Relaxed structures from a DFT study of interstitial Ag in HfO2 (Pca21)

They can include metastable forms and reference structures, such as a clean host or a free molecule. Learned potentials proposed many of the starting structures, and made any amorphous part.

A periodic cell (AgHf32O64, charge +1), relaxed in r2SCAN:
97
Lattice="10.4923 0 0 5.2462 -10.0601 0 5.2462 0 -10.1175" pbc="T T T"
Hf 10.6 -8.892 -10.111
Hf 15.924 -3.862 -10.115
Hf 8.069 -1.278 -10.074
Ag 13.522 -8.566 -9.697
O 9.537 -0.08 -8.978
O 11.885 -5.208 -8.869
O 17.135 -5.236 -8.856
O 9.27 -4.856 -8.863
O 14.507 -4.85 -8.881
O 12.044 -0.162 -8.859
O 19.831 -9.896 -8.847
O 6.714 -0.226 -8.76
O 11.162 -7.887 -8.303
O 16.428 -7.912 -8.316
O 8.561 -7.207 -8.319
O 5.956 -2.878 -8.318
O 11.22 -2.868 -8.333
O 8.592 -2.259 -8.308
O 13.841 -2.197 -8.302
O 13.731 -7.124 -8.046
Hf 18.219 -8.884 -7.561
Hf 10.293 -6.195 -7.588
Hf 15.558 -6.226 -7.583
Hf 7.678 -3.896 -7.579
Hf 12.947 -3.867 -7.579
Hf 5.084 -1.199 -7.575
Hf 10.355 -1.25 -7.544
Hf 12.772 -8.834 -7.28
O 14.269 -9.909 -6.362
O 9.042 -9.901 -6.318
O 6.441 -5.243 -6.319
O 11.701 -5.24 -6.331
O 9.069 -4.857 -6.325
O 14.339 -4.823 -6.323
O 11.68 -0.203 -6.332
O 6.359 -0.16 -6.234
O 7.145 -7.902 -5.78
O 9.757 -7.222 -5.805
O 15.011 -7.216 -5.759
O 7.141 -2.862 -5.79
O 12.375 -2.874 -5.804
O 4.522 -2.193 -5.78
O 9.763 -2.199 -5.748
O 12.332 -7.877 -5.589
Hf 15.888 -8.903 -5.087
Hf 8.022 -6.215 -5.058
Hf 5.406 -3.872 -5.06
Hf 13.269 -1.214 -5.072
Hf 10.557 -8.878 -4.959
Hf 13.313 -6.166 -5.037
Hf 10.65 -3.887 -5.045
Hf 8.02 -1.207 -5.031
O 9.225 -9.913 -3.801
O 14.515 -9.883 -3.816
O 6.656 -5.237 -3.793
O 11.896 -5.238 -3.794
O 9.266 -4.862 -3.8
O 14.536 -4.87 -3.791
O 6.635 -0.202 -3.778
O 11.875 -0.23 -3.804
O 5.93 -7.911 -3.329
O 8.6 -7.25 -3.299
O 5.958 -2.858 -3.276
O 3.328 -2.214 -3.281
O 11.159 -7.936 -3.152
O 13.822 -7.205 -3.239
O 11.191 -2.877 -3.246
O 8.58 -2.158 -3.237
Hf 7.652 -8.913 -2.605
Hf 12.966 -8.909 -2.561
Hf 7.674 -3.831 -2.566
Hf 5.089 -6.251 -2.512
Hf 10.316 -6.219 -2.513
Hf 12.945 -3.881 -2.533
Hf 5.059 -1.187 -2.539
Hf 10.338 -1.177 -2.526
O 9.08 -9.911 -1.331
O 14.341 -9.87 -1.273
O 11.697 -5.235 -1.266
O 6.436 -5.141 -1.289
O 3.826 -4.86 -1.273
O 9.084 -4.789 -1.305
O 6.51 -0.255 -1.276
O 1.216 -0.141 -1.237
O 7 -7.65 -0.976
O 4.528 -2.219 -0.782
O 12.463 -7.902 -0.743
O 4.514 -7.205 -0.71
O 9.797 -7.159 -0.672
O 1.922 -2.891 -0.732
O 7.183 -2.877 -0.708
O 9.828 -2.166 -0.718
Hf 7.99 -5.981 -0.072
Hf 10.864 -8.935 -0.019
Hf 13.281 -6.191 -0.005
Hf 5.39 -3.846 -0.005
Hf 8.08 -1.208 -0.001

A periodic cell (AgHf32O64, charge +3), relaxed in r2SCAN:
97
Lattice="10.4923 0 0 5.2462 -10.0601 0 5.2462 0 -10.1175" pbc="T T T"
Hf 10.55 -8.904 -10.08
Hf 16.278 -8.814 -10.099
Hf 13.316 -1.223 -10.105
Hf 7.998 -1.383 -10.045
Ag 13.644 -8.719 -9.841
O 14.834 -10.008 -8.992
O 11.907 -5.187 -8.857
O 17.159 -5.215 -8.859
O 14.528 -4.875 -8.853
O 9.293 -4.831 -8.855
O 19.849 -9.916 -8.801
O 6.748 -0.186 -8.781
O 12.086 -0.116 -8.841
O 13.722 -7.296 -8.371
O 5.994 -2.844 -8.358
O 11.161 -7.891 -8.276
O 16.498 -7.862 -8.291
O 8.588 -7.212 -8.343
O 11.227 -2.829 -8.347
O 8.599 -2.219 -8.293
O 13.85 -2.218 -8.31
Hf 10.29 -6.202 -7.572
Hf 15.599 -6.201 -7.585
Hf 7.694 -3.891 -7.567
Hf 12.931 -3.849 -7.554
Hf 5.072 -1.23 -7.55
Hf 18.258 -8.871 -7.505
Hf 10.35 -1.234 -7.522
Hf 12.736 -8.851 -7.276
O 14.251 -9.925 -6.372
O 9.031 -9.916 -6.253
O 6.434 -5.246 -6.335
O 11.691 -5.242 -6.324
O 9.059 -4.865 -6.315
O 14.325 -4.861 -6.34
O 11.66 -0.185 -6.329
O 6.348 -0.171 -6.239
O 14.925 -7.271 -5.894
O 9.724 -7.247 -5.802
O 7.122 -2.866 -5.801
O 12.361 -2.874 -5.794
O 4.499 -2.221 -5.786
O 9.757 -2.202 -5.772
O 7.114 -7.898 -5.735
O 12.297 -7.873 -5.612
Hf 15.853 -8.901 -5.095
Hf 5.395 -3.882 -5.068
Hf 8.024 -6.219 -5.036
Hf 13.282 -6.168 -5.037
Hf 10.63 -3.89 -5.04
Hf 8.006 -1.216 -5.031
Hf 13.257 -1.236 -5.037
Hf 10.543 -8.894 -4.936
O 14.501 -9.881 -3.814
O 6.629 -5.225 -3.806
O 11.871 -5.246 -3.8
O 9.252 -4.867 -3.791
O 14.5 -4.853 -3.815
O 6.627 -0.218 -3.778
O 11.845 -0.233 -3.825
O 9.221 -9.915 -3.72
O 5.919 -7.891 -3.292
O 8.582 -7.246 -3.26
O 13.832 -7.208 -3.28
O 5.942 -2.862 -3.272
O 11.187 -2.873 -3.254
O 8.569 -2.171 -3.252
O 11.167 -7.937 -3.153
O 3.324 -2.207 -3.25
Hf 7.599 -8.926 -2.668
Hf 12.974 -8.916 -2.585
Hf 12.926 -3.892 -2.562
Hf 7.688 -3.849 -2.575
Hf 5.065 -6.205 -2.542
Hf 10.331 -6.221 -2.516
Hf 5.083 -1.234 -2.514
Hf 10.315 -1.183 -2.516
O 8.893 -9.885 -1.27
O 6.48 -5.195 -1.288
O 11.725 -5.237 -1.272
O 3.861 -4.825 -1.285
O 9.112 -4.767 -1.294
O 6.463 -0.207 -1.264
O 1.138 -0.101 -1.252
O 14.292 -9.879 -1.25
O 12.559 -7.849 -0.774
O 7.114 -7.714 -0.788
O 12.389 -2.912 -0.763
O 4.595 -7.183 -0.729
O 9.859 -7.141 -0.662
O 7.159 -2.865 -0.745
O 4.516 -2.178 -0.732
O 9.817 -2.169 -0.711
Hf 13.331 -6.139 0.001
Hf 8.034 -5.949 -0.042
Hf 10.672 -3.874 -0.009
Hf 5.421 -3.843 -0.009

A periodic cell (AgHf32O64, charge -1), relaxed in r2SCAN:
97
Lattice="10.4923 0 0 5.2462 -10.0601 0 5.2462 0 -10.1175" pbc="T T T"
Hf 10.697 -8.877 -10.098
Hf 16.114 -8.891 -10.103
Hf 8.082 -1.209 -10.053
Ag 13.757 -8.286 -9.386
O 9.652 -0.21 -9.066
O 19.881 -9.889 -8.855
O 11.905 -5.236 -8.934
O 17.17 -5.204 -8.93
O 14.493 -4.94 -8.907
O 9.298 -4.824 -8.892
O 12.115 -0.122 -8.858
O 6.738 -0.197 -8.777
O 11.246 -2.869 -8.376
O 11.161 -7.876 -8.259
O 8.592 -7.169 -8.314
O 5.948 -2.877 -8.331
O 8.582 -2.244 -8.276
O 13.863 -2.211 -8.312
O 16.494 -7.893 -8.238
Hf 18.27 -8.859 -7.565
Hf 10.324 -6.144 -7.616
Hf 7.671 -3.905 -7.62
Hf 12.965 -3.91 -7.608
Hf 10.39 -1.256 -7.561
Hf 5.115 -1.184 -7.584
Hf 15.408 -6.301 -7.525
Hf 12.739 -8.71 -7.184
O 13.439 -6.769 -7.1
O 14.305 -9.853 -6.389
O 6.441 -5.253 -6.39
O 11.649 -5.13 -6.356
O 9.062 -4.844 -6.367
O 9.078 -9.882 -6.316
O 14.404 -4.669 -6.306
O 11.718 -0.199 -6.343
O 6.378 -0.154 -6.23
O 9.836 -7.191 -5.801
O 7.158 -2.855 -5.797
O 12.381 -2.826 -5.839
O 9.766 -2.165 -5.751
O 4.564 -2.136 -5.761
O 7.23 -7.936 -5.745
O 15.209 -7.131 -5.547
O 12.396 -8.016 -5.274
Hf 15.944 -8.917 -5.063
Hf 8.032 -6.198 -5.107
Hf 13.344 -6.194 -5.092
Hf 5.422 -3.865 -5.09
Hf 10.655 -3.842 -5.054
Hf 8.026 -1.164 -5.066
Hf 13.294 -1.204 -5.083
Hf 10.556 -8.877 -4.92
O 6.669 -5.226 -3.852
O 9.257 -4.827 -3.856
O 9.233 -9.91 -3.775
O 14.521 -9.869 -3.827
O 11.913 -5.225 -3.846
O 14.543 -4.858 -3.807
O 6.629 -0.243 -3.76
O 11.895 -0.228 -3.799
O 5.945 -7.944 -3.274
O 8.604 -7.221 -3.339
O 5.958 -2.854 -3.269
O 3.336 -2.204 -3.292
O 8.596 -2.136 -3.261
O 13.818 -7.173 -3.159
O 11.207 -2.865 -3.248
O 11.127 -7.974 -3.081
Hf 7.694 -8.89 -2.569
Hf 12.957 -8.898 -2.573
Hf 5.087 -6.257 -2.558
Hf 10.344 -6.193 -2.58
Hf 7.688 -3.806 -2.619
Hf 12.971 -3.877 -2.55
Hf 5.066 -1.178 -2.515
Hf 10.352 -1.158 -2.522
O 6.45 -5.135 -1.367
O 9.15 -4.723 -1.372
O 9.06 -9.871 -1.291
O 14.36 -9.855 -1.283
O 11.742 -5.222 -1.32
O 3.856 -4.853 -1.293
O 6.507 -0.237 -1.257
O 1.235 -0.153 -1.237
O 7.078 -7.711 -0.964
O 9.852 -7.116 -0.828
O 4.53 -2.232 -0.807
O 12.506 -7.899 -0.717
O 4.589 -7.181 -0.684
O 1.946 -2.876 -0.73
O 7.211 -2.87 -0.737
O 9.85 -2.151 -0.719
Hf 8.02 -5.978 -0.213
Hf 5.418 -3.844 -0.051
Hf 13.314 -6.181 -0.027
Hf 10.713 -3.877 -0.021
Hf 8.105 -1.193 -0.004

A periodic cell (AgHf32O64, charge -3), relaxed in r2SCAN:
97
Lattice="10.4923 0 0 5.2462 -10.0601 0 5.2462 0 -10.1175" pbc="T T T"
Hf 16.017 -8.824 -10.079
Hf 10.813 -8.881 -9.978
Hf 8.001 -1.103 -10.03
Ag 13.532 -8.36 -9.539
O 9.587 -0.169 -9.04
O 19.813 -9.895 -8.858
O 11.857 -5.267 -8.924
O 17.116 -5.239 -8.925
O 14.447 -4.9 -8.914
O 9.245 -4.814 -8.882
O 12.044 -0.153 -8.848
O 6.569 -0.438 -8.647
O 8.51 -7.145 -8.273
O 5.87 -2.963 -8.279
O 11.204 -2.898 -8.341
O 8.552 -2.246 -8.259
O 13.802 -2.222 -8.303
O 16.442 -7.94 -8.202
O 11.012 -7.95 -8.081
Hf 18.248 -8.89 -7.585
Hf 15.364 -6.319 -7.577
Hf 10.281 -6.149 -7.604
Hf 7.626 -3.905 -7.617
Hf 12.934 -3.935 -7.609
Hf 10.35 -1.26 -7.574
Hf 5.037 -1.222 -7.557
Hf 12.71 -8.77 -7.236
O 13.427 -6.835 -7.154
O 14.277 -9.884 -6.399
O 6.427 -5.272 -6.371
O 9.046 -4.838 -6.366
O 11.704 -0.239 -6.353
O 9.049 -9.905 -6.31
O 11.639 -5.162 -6.347
O 14.371 -4.71 -6.302
O 6.346 -0.174 -6.177
O 7.216 -7.963 -5.768
O 9.81 -7.172 -5.788
O 7.142 -2.879 -5.775
O 12.369 -2.854 -5.826
O 4.531 -2.186 -5.725
O 9.752 -2.172 -5.743
O 15.183 -7.163 -5.593
O 12.373 -8.014 -5.315
Hf 15.915 -8.942 -5.115
Hf 8.009 -6.215 -5.126
Hf 13.361 -6.226 -5.092
Hf 5.399 -3.914 -5.06
Hf 10.645 -3.85 -5.055
Hf 7.989 -1.175 -5.057
Hf 13.277 -1.229 -5.071
Hf 10.542 -8.853 -4.915
O 14.506 -9.887 -3.851
O 9.241 -4.828 -3.866
O 9.232 -9.94 -3.789
O 6.686 -5.257 -3.81
O 11.93 -5.223 -3.849
O 14.568 -4.9 -3.781
O 11.88 -0.251 -3.818
O 6.624 -0.234 -3.733
O 16.405 -7.989 -3.384
O 8.643 -7.278 -3.43
O 5.938 -2.845 -3.275
O 3.31 -2.215 -3.274
O 8.567 -2.139 -3.257
O 11.178 -2.877 -3.246
O 11.143 -7.952 -3.101
O 13.849 -7.201 -3.127
Hf 7.667 -8.882 -2.613
Hf 10.334 -6.175 -2.612
Hf 7.656 -3.799 -2.599
Hf 12.948 -8.902 -2.547
Hf 12.969 -3.89 -2.526
Hf 5.052 -1.165 -2.494
Hf 10.325 -1.153 -2.522
Hf 5.18 -6.365 -2.428
O 9.129 -4.703 -1.386
O 14.316 -9.885 -1.315
O 9.074 -9.802 -1.323
O 6.973 -7.447 -1.297
O 11.724 -5.222 -1.322
O 6.4 -5.024 -1.339
O 3.83 -4.866 -1.27
O 1.208 -0.156 -1.268
O 6.459 -0.209 -1.238
O 9.835 -7.081 -0.901
O 4.478 -2.198 -0.79
O 12.47 -7.892 -0.694
O 1.902 -2.859 -0.721
O 7.167 -2.82 -0.724
O 9.814 -2.147 -0.71
O 4.586 -7.187 -0.57
Hf 8.021 -5.974 -0.199
Hf 13.287 -6.185 -0.011
Hf 10.694 -3.856 -0.022
Hf 5.359 -3.811 -0.036
Hf 8.068 -1.148 -0.012

A periodic cell (AgHf32O64, charge -3, atomic moments summing to 1.5 μB), relaxed in r2SCAN:
97
Lattice="10.4923 0 0 5.2462 -10.0601 0 5.2462 0 -10.1175" pbc="T T T"
Hf 10.797 -8.865 -10.058
Hf 8.036 -1.11 -10.05
Ag 13.588 -8.327 -9.437
O 9.631 -0.186 -9.087
O 19.835 -9.867 -8.892
O 11.891 -5.222 -8.93
O 17.143 -5.219 -8.929
O 14.467 -4.917 -8.909
O 9.274 -4.807 -8.888
O 12.07 -0.13 -8.874
O 6.592 -0.349 -8.694
O 11.22 -2.871 -8.353
O 11.078 -7.847 -8.285
O 8.526 -7.138 -8.284
O 5.901 -2.937 -8.29
O 8.554 -2.23 -8.277
O 13.828 -2.209 -8.328
O 16.418 -7.925 -8.236
Hf 18.259 -8.874 -7.604
Hf 10.304 -6.137 -7.611
Hf 7.653 -3.9 -7.615
Hf 12.953 -3.912 -7.607
Hf 5.062 -1.202 -7.585
Hf 10.359 -1.233 -7.576
Hf 15.372 -6.308 -7.543
Hf 12.582 -8.759 -7.148
O 13.423 -6.855 -7.098
O 9.08 -9.907 -6.365
O 14.306 -9.884 -6.414
O 6.431 -5.279 -6.391
O 11.656 -5.15 -6.352
O 9.059 -4.836 -6.369
O 11.73 -0.228 -6.37
O 14.383 -4.708 -6.304
O 6.421 -0.337 -6.17
O 7.238 -7.961 -5.777
O 9.844 -7.149 -5.79
O 7.183 -2.927 -5.754
O 12.385 -2.844 -5.832
O 4.542 -2.191 -5.756
O 9.773 -2.183 -5.761
O 15.225 -7.137 -5.567
Hf 15.919 -8.943 -5.127
O 12.55 -8.109 -5.131
Hf 8.034 -6.215 -5.128
Hf 13.382 -6.237 -5.062
Hf 5.418 -3.904 -5.074
Hf 10.665 -3.852 -5.059
Hf 8.026 -1.179 -5.078
Hf 13.306 -1.208 -5.099
Hf 10.638 -8.866 -4.988
O 14.525 -9.888 -3.857
O 9.265 -4.826 -3.863
O 9.239 -9.918 -3.841
O 6.7 -5.251 -3.825
O 11.938 -5.231 -3.843
O 14.58 -4.885 -3.784
O 11.889 -0.25 -3.838
O 6.633 -0.259 -3.734
O 5.928 -7.989 -3.375
O 8.631 -7.237 -3.394
O 5.948 -2.852 -3.277
O 3.327 -2.204 -3.294
O 8.6 -2.141 -3.254
O 11.201 -2.876 -3.249
O 11.138 -7.949 -3.081
O 13.873 -7.161 -3.091
Hf 7.691 -8.884 -2.639
Hf 12.955 -8.883 -2.601
Hf 10.343 -6.183 -2.597
Hf 7.673 -3.792 -2.616
Hf 5.186 -6.347 -2.459
Hf 12.986 -3.882 -2.539
Hf 5.061 -1.154 -2.539
Hf 10.347 -1.151 -2.534
O 9.089 -9.811 -1.352
O 9.136 -4.705 -1.38
O 14.343 -9.865 -1.338
O 11.731 -5.211 -1.321
O 6.419 -5.034 -1.343
O 3.844 -4.845 -1.272
O 6.481 -0.205 -1.263
O 1.254 -0.149 -1.283
O 6.983 -7.502 -1.237
O 9.832 -7.088 -0.849
O 4.497 -2.191 -0.815
O 12.481 -7.891 -0.706
O 1.924 -2.851 -0.723
O 7.187 -2.814 -0.741
O 9.842 -2.135 -0.715
O 4.577 -7.175 -0.618
Hf 8.004 -5.967 -0.213
Hf 10.792 -8.849 -0.02
Hf 13.299 -6.179 -0.025
Hf 10.707 -3.856 -0.019
Hf 5.38 -3.794 -0.041
Hf 8.088 -1.135 -0.035

A periodic cell (AgHf32O64, charge -2, atomic moments summing to 0.8 μB), relaxed in r2SCAN:
97
Lattice="10.4923 0 0 5.2462 -10.0601 0 5.2462 0 -10.1175" pbc="T T T"
Hf 16.023 -8.869 -10.112
Hf 10.765 -8.877 -10.001
Hf 8.015 -1.152 -10.046
Ag 13.526 -8.365 -9.561
O 9.586 -0.185 -9.051
O 19.819 -9.89 -8.859
O 11.852 -5.26 -8.92
O 17.112 -5.238 -8.903
O 14.45 -4.933 -8.906
O 9.242 -4.818 -8.876
O 12.043 -0.146 -8.857
O 6.601 -0.382 -8.686
O 8.506 -7.153 -8.274
O 5.882 -2.945 -8.285
O 11.208 -2.893 -8.346
O 8.553 -2.249 -8.273
O 13.815 -2.221 -8.308
O 16.39 -7.928 -8.231
O 11.035 -7.935 -8.109
Hf 18.231 -8.886 -7.583
Hf 10.273 -6.149 -7.597
Hf 7.637 -3.898 -7.608
Hf 12.935 -3.928 -7.605
Hf 10.354 -1.26 -7.572
Hf 5.055 -1.208 -7.564
Hf 15.434 -6.269 -7.532
Hf 12.723 -8.749 -7.236
O 13.49 -6.84 -7.168
O 14.28 -9.873 -6.402
O 6.425 -5.259 -6.358
O 9.045 -4.84 -6.355
O 11.7 -0.23 -6.355
O 9.045 -9.897 -6.322
O 11.648 -5.171 -6.349
O 14.377 -4.691 -6.295
O 6.353 -0.161 -6.199
O 7.206 -7.949 -5.777
O 9.805 -7.176 -5.786
O 7.142 -2.87 -5.777
O 12.37 -2.854 -5.828
O 4.539 -2.166 -5.732
O 9.752 -2.174 -5.747
O 15.201 -7.138 -5.564
O 12.367 -7.998 -5.324
Hf 15.911 -8.936 -5.109
Hf 8.015 -6.215 -5.106
Hf 13.366 -6.221 -5.096
Hf 7.998 -1.173 -5.06
Hf 13.275 -1.223 -5.079
Hf 5.397 -3.891 -5.049
Hf 10.65 -3.854 -5.05
Hf 10.542 -8.858 -4.922
O 9.252 -4.838 -3.851
O 9.225 -9.936 -3.795
O 14.504 -9.885 -3.848
O 6.686 -5.248 -3.807
O 11.924 -5.235 -3.841
O 14.564 -4.895 -3.775
O 11.874 -0.253 -3.816
O 6.623 -0.234 -3.746
O 16.406 -7.987 -3.374
O 8.637 -7.273 -3.407
O 5.942 -2.845 -3.27
O 3.313 -2.221 -3.283
O 8.574 -2.139 -3.257
O 11.183 -2.88 -3.242
O 11.134 -7.963 -3.09
O 13.842 -7.204 -3.134
Hf 7.659 -8.888 -2.621
Hf 10.332 -6.191 -2.586
Hf 7.663 -3.796 -2.6
Hf 12.949 -8.906 -2.55
Hf 12.967 -3.9 -2.534
Hf 5.047 -1.171 -2.515
Hf 10.327 -1.157 -2.522
Hf 5.16 -6.357 -2.447
O 9.118 -4.719 -1.373
O 14.325 -9.884 -1.307
O 9.061 -9.828 -1.322
O 6.962 -7.47 -1.271
O 11.713 -5.225 -1.306
O 6.393 -5.032 -1.339
O 3.82 -4.871 -1.266
O 6.462 -0.225 -1.25
O 1.22 -0.141 -1.255
O 9.819 -7.101 -0.842
O 4.48 -2.207 -0.802
O 12.464 -7.903 -0.694
O 1.906 -2.871 -0.715
O 7.172 -2.834 -0.72
O 9.821 -2.152 -0.712
O 4.566 -7.191 -0.585
Hf 7.971 -5.963 -0.207
Hf 13.277 -6.192 -0.008
Hf 10.684 -3.865 -0.013
Hf 5.353 -3.816 -0.031
Hf 8.07 -1.161 -0.009

A periodic cell (AgHf32O64, atomic moments summing to 0.9 μB), relaxed in r2SCAN:
97
Lattice="10.4923 0 0 5.2462 -10.0601 0 5.2462 0 -10.1175" pbc="T T T"
Hf 10.674 -8.873 -10.103
Hf 8.075 -1.206 -10.066
Ag 13.718 -8.305 -9.409
O 9.583 -0.112 -9.016
O 19.857 -9.884 -8.852
O 11.905 -5.224 -8.931
O 17.163 -5.216 -8.891
O 14.505 -4.95 -8.912
O 9.291 -4.829 -8.892
O 12.075 -0.139 -8.866
O 6.723 -0.204 -8.766
O 11.236 -2.864 -8.362
O 11.171 -7.873 -8.267
O 16.401 -7.894 -8.275
O 8.57 -7.181 -8.316
O 5.952 -2.88 -8.32
O 8.592 -2.227 -8.292
O 13.864 -2.21 -8.319
Hf 18.235 -8.87 -7.57
Hf 10.312 -6.161 -7.615
Hf 7.694 -3.88 -7.61
Hf 12.966 -3.896 -7.617
Hf 5.101 -1.185 -7.581
Hf 10.379 -1.239 -7.558
Hf 15.54 -6.219 -7.507
Hf 12.733 -8.779 -7.187
O 13.608 -6.916 -7.239
O 14.296 -9.857 -6.361
O 6.474 -5.222 -6.359
O 11.701 -5.192 -6.369
O 9.087 -4.839 -6.36
O 9.053 -9.881 -6.32
O 14.409 -4.686 -6.327
O 11.703 -0.191 -6.335
O 6.356 -0.161 -6.216
O 7.209 -7.912 -5.769
O 9.812 -7.192 -5.804
O 7.162 -2.846 -5.793
O 12.389 -2.846 -5.84
O 9.776 -2.173 -5.755
O 4.552 -2.138 -5.76
O 15.235 -7.083 -5.502
O 12.347 -7.969 -5.361
Hf 8.046 -6.196 -5.088
Hf 13.361 -6.201 -5.144
Hf 10.675 -3.867 -5.068
Hf 5.417 -3.848 -5.077
Hf 13.281 -1.206 -5.079
Hf 15.941 -8.894 -5.047
Hf 8.037 -1.179 -5.043
Hf 10.541 -8.87 -4.919
O 9.226 -9.913 -3.774
O 14.532 -9.87 -3.814
O 6.667 -5.22 -3.841
O 11.913 -5.242 -3.848
O 9.271 -4.836 -3.848
O 14.527 -4.845 -3.819
O 6.639 -0.221 -3.764
O 11.898 -0.216 -3.795
O 8.611 -7.224 -3.322
O 11.209 -2.869 -3.261
O 5.963 -2.848 -3.269
O 3.335 -2.202 -3.281
O 5.958 -7.94 -3.248
O 13.811 -7.18 -3.201
O 8.601 -2.135 -3.248
O 11.133 -7.975 -3.076
Hf 7.697 -8.891 -2.561
Hf 12.977 -8.898 -2.571
Hf 5.071 -6.243 -2.58
Hf 10.352 -6.196 -2.563
Hf 12.963 -3.885 -2.561
Hf 7.691 -3.808 -2.617
Hf 5.067 -1.181 -2.527
Hf 10.361 -1.163 -2.521
O 6.44 -5.135 -1.368
O 9.146 -4.732 -1.373
O 9.096 -9.857 -1.287
O 14.369 -9.858 -1.276
O 11.737 -5.228 -1.301
O 3.851 -4.849 -1.298
O 6.527 -0.257 -1.271
O 1.25 -0.151 -1.228
O 7.087 -7.711 -0.92
O 9.831 -7.134 -0.762
O 4.54 -2.203 -0.785
O 12.502 -7.907 -0.717
O 4.573 -7.181 -0.702
O 1.946 -2.877 -0.726
O 7.215 -2.885 -0.725
O 9.852 -2.155 -0.718
Hf 7.99 -5.943 -0.215
Hf 10.866 -8.922 -0.044
Hf 13.313 -6.183 -0.024
Hf 10.712 -3.87 -0.011
Hf 5.407 -3.836 -0.045
Hf 8.105 -1.197 -0.006

A periodic cell (AgHf32O64, charge +2, atomic moments summing to 0.9 μB), relaxed in r2SCAN:
97
Lattice="10.4923 0 0 5.2462 -10.0601 0 5.2462 0 -10.1175" pbc="T T T"
Hf 10.566 -8.891 -10.097
Hf 16.21 -8.869 -10.092
Hf 8.04 -1.353 -10.051
Hf 13.32 -1.217 -10.106
Ag 13.582 -8.69 -9.814
O 9.568 -0.022 -8.979
O 11.899 -5.193 -8.855
O 17.144 -5.228 -8.855
O 9.283 -4.845 -8.857
O 14.521 -4.846 -8.861
O 19.854 -9.909 -8.822
O 6.753 -0.195 -8.772
O 12.083 -0.128 -8.842
O 5.987 -2.851 -8.351
O 11.173 -7.884 -8.295
O 16.471 -7.883 -8.292
O 8.581 -7.213 -8.336
O 13.738 -7.203 -8.258
O 11.23 -2.841 -8.343
O 8.602 -2.247 -8.294
O 13.851 -2.203 -8.303
Hf 10.294 -6.199 -7.579
Hf 15.57 -6.209 -7.589
Hf 7.683 -3.898 -7.569
Hf 12.94 -3.85 -7.562
Hf 5.087 -1.212 -7.564
Hf 18.249 -8.871 -7.523
Hf 10.357 -1.24 -7.528
Hf 12.77 -8.832 -7.29
O 14.263 -9.916 -6.364
O 9.044 -9.91 -6.288
O 6.431 -5.244 -6.325
O 11.692 -5.237 -6.324
O 9.062 -4.862 -6.316
O 14.327 -4.849 -6.333
O 11.673 -0.19 -6.326
O 6.364 -0.162 -6.243
O 14.957 -7.251 -5.841
O 9.735 -7.237 -5.808
O 7.129 -2.861 -5.797
O 12.364 -2.87 -5.799
O 4.511 -2.208 -5.791
O 9.758 -2.199 -5.757
O 7.129 -7.901 -5.747
O 12.313 -7.866 -5.62
Hf 15.866 -8.899 -5.088
Hf 5.399 -3.872 -5.059
Hf 13.266 -1.224 -5.057
Hf 10.555 -8.888 -4.958
Hf 8.022 -6.217 -5.04
Hf 13.292 -6.164 -5.035
Hf 10.638 -3.887 -5.038
Hf 8.01 -1.208 -5.03
O 9.222 -9.91 -3.772
O 14.505 -9.881 -3.812
O 6.64 -5.228 -3.797
O 11.88 -5.242 -3.793
O 9.258 -4.866 -3.79
O 14.515 -4.862 -3.804
O 6.627 -0.208 -3.777
O 11.858 -0.234 -3.816
O 5.922 -7.899 -3.305
O 8.586 -7.247 -3.272
O 13.824 -7.206 -3.264
O 5.946 -2.858 -3.268
O 3.326 -2.212 -3.275
O 11.164 -7.932 -3.164
O 11.185 -2.874 -3.247
O 8.571 -2.166 -3.244
Hf 7.624 -8.929 -2.642
Hf 12.966 -8.912 -2.571
Hf 12.934 -3.884 -2.552
Hf 7.678 -3.841 -2.56
Hf 5.072 -6.22 -2.529
Hf 10.32 -6.225 -2.51
Hf 5.06 -1.205 -2.517
Hf 10.322 -1.177 -2.519
O 8.959 -9.942 -1.32
O 14.304 -9.876 -1.257
O 6.458 -5.174 -1.282
O 11.71 -5.237 -1.268
O 3.84 -4.841 -1.28
O 9.097 -4.786 -1.29
O 6.476 -0.225 -1.263
O 1.158 -0.109 -1.244
O 7.056 -7.675 -0.873
O 12.507 -7.871 -0.759
O 1.907 -2.901 -0.756
O 4.524 -2.212 -0.754
O 4.548 -7.192 -0.728
O 9.83 -7.162 -0.66
O 7.173 -2.871 -0.724
O 9.819 -2.17 -0.717
Hf 13.308 -6.162 -0.003
Hf 8.02 -5.975 -0.035
Hf 5.411 -3.85 -0.006
Hf 10.672 -3.869 -0.006
